Relaxed structures: Ir3Si

In Ir3Si, one Ir atom in 24 (13-fold site) was replaced by Rh, Pd or In. All runs used one cell of 32 atoms, in which the atoms and the lattice relaxed.

Rh substituting for Ir (13-fold site) in Ir3Si (I4/mcm), 1 in 24, relaxed in r2SCAN:
{"group": "Imm2", "cell": {"a": 7.41, "b": 15.955, "c": 7.413}, "sites": [["Ir", "2a", 0, 0, 0.1837], ["Ir", "2a", 0, 0, 0.8165], ["Ir", "2b", 0, 0.5, 0.8184], ["Ir", "4c", 0.1836, 0, 0.5001], ["Ir", "4c", 0.185, 0.5, 0.5008], ["Ir", "4d", 0, 0.25, 0.3151], ["Ir", "4d", 0, 0.2502, 0.6832], ["Ir", "8e", 0.184, 0.2502, 0.9992], ["Ir", "8e", 0.2496, 0.375, 0.2492], ["Ir", "8e", 0.2498, 0.125, 0.2499], ["Rh", "2b", 0, 0.5, 0.1863], ["Si", "4d", 0, 0.1251, 0.4996], ["Si", "4d", 0, 0.1252, 0.0009], ["Si", "4d", 0, 0.3756, 0.4984], ["Si", "4d", 0, 0.3757, 0.0027]]}

Rh substituting for Ir (13-fold site) in Ir3Si (I4/mcm), 1 in 24, relaxed in PBEsol:
{"group": "Imm2", "cell": {"a": 7.378, "b": 15.945, "c": 7.38}, "sites": [["Ir", "2a", 0, 0, 0.1849], ["Ir", "2a", 0, 0, 0.8152], ["Ir", "2b", 0, 0.5, 0.8169], ["Ir", "4c", 0.185, 0, 0.5], ["Ir", "4c", 0.186, 0.5, 0.5005], ["Ir", "4d", 0, 0.2499, 0.314], ["Ir", "4d", 0, 0.2502, 0.6846], ["Ir", "8e", 0.1852, 0.2502, 0.9993], ["Ir", "8e", 0.2497, 0.3751, 0.2494], ["Ir", "8e", 0.25, 0.125, 0.2499], ["Rh", "2b", 0, 0.5, 0.1872], ["Si", "4d", 0, 0.1251, 0.4997], ["Si", "4d", 0, 0.1253, 0.0008], ["Si", "4d", 0, 0.3755, 0.4985], ["Si", "4d", 0, 0.3757, 0.0028]]}

Pd substituting for Ir (13-fold site) in Ir3Si (I4/mcm), 1 in 24, relaxed in r2SCAN:
{"group": "Imm2", "cell": {"a": 7.413, "b": 15.967, "c": 7.423}, "sites": [["Ir", "2a", 0, 0, 0.1819], ["Ir", "2a", 0, 0, 0.8172], ["Ir", "2b", 0, 0.5, 0.8188], ["Ir", "4c", 0.181, 0, 0.4993], ["Ir", "4c", 0.1862, 0.5, 0.5022], ["Ir", "4d", 0, 0.25, 0.6839], ["Ir", "4d", 0, 0.2501, 0.3155], ["Ir", "8e", 0.1841, 0.25, 0.9999], ["Ir", "8e", 0.2492, 0.375, 0.2485], ["Ir", "8e", 0.2499, 0.1251, 0.2507], ["Pd", "2b", 0, 0.5, 0.1874], ["Si", "4d", 0, 0.1255, 0.0006], ["Si", "4d", 0, 0.1255, 0.4997], ["Si", "4d", 0, 0.3745, 0.9981], ["Si", "4d", 0, 0.3757, 0.5]]}

Pd substituting for Ir (13-fold site) in Ir3Si (I4/mcm), 1 in 24, relaxed in PBEsol:
{"group": "Imm2", "cell": {"a": 7.381, "b": 15.958, "c": 7.389}, "sites": [["Ir", "2a", 0, 0, 0.1832], ["Ir", "2a", 0, 0, 0.816], ["Ir", "2b", 0, 0.5, 0.8175], ["Ir", "4c", 0.1825, 0, 0.4991], ["Ir", "4c", 0.1871, 0.5, 0.5018], ["Ir", "4d", 0, 0.25, 0.3143], ["Ir", "4d", 0, 0.25, 0.6851], ["Ir", "8e", 0.1853, 0.25, 0.9997], ["Ir", "8e", 0.2494, 0.375, 0.2486], ["Ir", "8e", 0.2499, 0.1251, 0.2505], ["Pd", "2b", 0, 0.5, 0.1884], ["Si", "4d", 0, 0.1255, 0.4999], ["Si", "4d", 0, 0.1255, 0.0007], ["Si", "4d", 0, 0.3747, 0.9989], ["Si", "4d", 0, 0.3756, 0.5]]}

In substituting for Ir (13-fold site) in Ir3Si (I4/mcm), 1 in 24, relaxed in r2SCAN:
{"group": "Imm2", "cell": {"a": 7.442, "b": 15.998, "c": 7.474}, "sites": [["In", "2b", 0, 0.5, 0.1967], ["Ir", "2a", 0, 0, 0.1825], ["Ir", "2a", 0, 0, 0.8143], ["Ir", "2b", 0, 0.5, 0.8227], ["Ir", "4c", 0.1802, 0, 0.4986], ["Ir", "4c", 0.1862, 0.5, 0.5071], ["Ir", "4d", 0, 0.2505, 0.3181], ["Ir", "4d", 0, 0.2515, 0.6848], ["Ir", "8e", 0.1846, 0.2474, 0.0024], ["Ir", "8e", 0.2487, 0.1249, 0.2529], ["Ir", "8e", 0.2496, 0.1254, 0.7479], ["Si", "4d", 0, 0.1236, 0.9964], ["Si", "4d", 0, 0.1257, 0.5016], ["Si", "4d", 0, 0.3674, 0.9749], ["Si", "4d", 0, 0.3754, 0.5039]]}

In substituting for Ir (13-fold site) in Ir3Si (I4/mcm), 1 in 24, relaxed in PBEsol:
{"group": "Imm2", "cell": {"a": 7.408, "b": 15.989, "c": 7.439}, "sites": [["In", "2a", 0, 0, 0.8026], ["Ir", "2a", 0, 0, 0.1789], ["Ir", "2b", 0, 0.5, 0.1864], ["Ir", "2b", 0, 0.5, 0.8161], ["Ir", "4c", 0.1814, 0.5, 0.5017], ["Ir", "4c", 0.1875, 0, 0.4931], ["Ir", "4d", 0, 0.2488, 0.3142], ["Ir", "4d", 0, 0.2495, 0.6834], ["Ir", "8e", 0.1857, 0.2525, 0.9983], ["Ir", "8e", 0.2487, 0.3751, 0.7475], ["Ir", "8e", 0.2499, 0.3746, 0.2527], ["Si", "4d", 0, 0.1247, 0.4953], ["Si", "4d", 0, 0.1322, 0.0222], ["Si", "4d", 0, 0.3743, 0.4984], ["Si", "4d", 0, 0.3763, 0.0027]]}
